Computed properties of Ta5VC3N3 (Imm2)

This crystal was derived from Ta5NbC3N3 (Imm2; itself made from TaN by substitution) by replacing Nb by V.

Structure relaxed by PBEsol in the program VASP. Relaxed separately: the machine-learned potential PET-OMat-S.

Computing times, on virtual CPUs of a shared server
Method | k-points | One run
PBEsol (VASP) | 8×8×8 | 3.1 min on 4 CPUs
PET-OMat-S | n/a | under 1 s on 1 CPU
One run is the wall time to compute the 12-atom cell from scratch, at fixed geometry with those k-points, plus any analysis of its bands, orbitals and charges, which differs between methods.

The density of states is a broadened average over interpolated bands, and can be 20% or more from the value at the Fermi level itself. The formation energy's elemental references include diamond-cubic C.

The crystal is orthorhombic (Imm2). Its primitive cell in extended XYZ format, in Å:
12
Lattice="-2.9087 -4.5012 -2.6029 2.9087 4.5012 -2.6029 2.9087 -4.5012 2.6029" pbc="T T T"
C 2.909 -2.734 -1.592
C 2.909 0 -1.958
C 2.909 2.734 -1.592
N 0 0 -2.041
N 0 -6.21 -1.605
N 0 -2.792 -1.605
V 0 -4.501 -2.579
Ta 0 0 -0.023
Ta 1.445 -6 -0.005
Ta 1.463 1.499 -2.608
Ta 1.463 -1.499 -2.608
Ta 1.445 -3.002 -0.005

At 0 K, PET-OMat-S finds no imaginary vibration at the zone centre.

Property | Method and value
Formation energy (eV/atom) | PBEsol gives −0.752, PET-OMat-S gives −0.695
Volume per atom (Å³) | PBEsol gives 11.36, PET-OMat-S gives 11.60
Bulk modulus (GPa) | PET-OMat-S gives 281
Density of states within 0.4 eV of E_F (states/eV per atom) | PBEsol gives 0.34

It has no band gap in PBEsol, and the states at the Fermi level are mainly Ta d and V d.